Computed properties of Pb3HgS2Se2 (Cm)

This crystal was derived from Cd3HgS2Se2 (Cm; itself made from CdS by substitution) by replacing Cd by Pb.

Method
r2SCAN: meta-GGA DFT (VASP), gave the structure
HSE06@PBE: hybrid DFT (GPAW), at the r2SCAN geometry

Computing times, on virtual CPUs of a shared server
Method | k-points | One run
r2SCAN (VASP) | 6×4×6 | not given
r2SCAN (GPAW) | 6×4×6 | 17 min on 8 CPUs
GLLB-SC (GPAW) | 6×4×6 | 6.2 min on 2 CPUs
HSE06@PBE (GPAW) | 4×2×4 | 6.8 min on 4 CPUs
One run is the wall time to compute the 8-atom cell from scratch, at fixed geometry with those k-points, plus any analysis of its bands, orbitals and charges, which differs between methods.

The cell's proportions changed by 37% as it relaxed. A machine-learned potential finds that this structure, once disturbed, distorts and gains at least 31 meV per atom. The HSE06@PBE k-mesh misses a band edge, which was reached by a step of 0.12 eV along the r2SCAN bands. Spin-orbit coupling is left out of the properties listed below, though the crystal holds Hg and Pb. The formation energy's elemental references include the S8 molecule.

Structure
The crystal is monoclinic (Cm). Its primitive cell in JSON:
{"lattice_angstrom": [[0.0, 4.4343, 0.0], [-4.3939, 0.0, 8.3264], [3.3423, -2.2171, 7.1507]], "species": ["S", "S", "Se", "Se", "Pb", "Pb", "Pb", "Hg"], "fractional": [[0.557, 0.1102, 0.114], [0.2939, 0.0743, 0.5878], [0.0284, 0.6285, 0.0567], [0.7866, 0.5091, 0.5731], [0.7764, 0.9089, 0.5527], [0.532, 0.8212, 0.064], [0.0178, 0.3157, 0.0356], [0.254, 0.3861, 0.508]]}

Properties
Property | r2SCAN | HSE06@PBE
Band gap (eV) | 0.66 | 0.93
Formation energy (eV/atom) | −0.442 | n/a
Volume per atom (Å³) | 32.84 | n/a
Harmonic-mean electron mass (m_e) | 0.318 | n/a

In r2SCAN the gap is indirect; the valence edge is mainly Se p, S p and Pb s; the conduction edge is mainly Hg s and Pb p. Local-orbital LDA in the program GPAW disagrees on the band gap, giving 0.36 eV. PBEsol in the program Quantum ESPRESSO disagrees on the band gap, giving 0.39 eV.

Stability
At 0 K, the machine-learned potential PET-OMat-S finds almost no stiffness against one strain.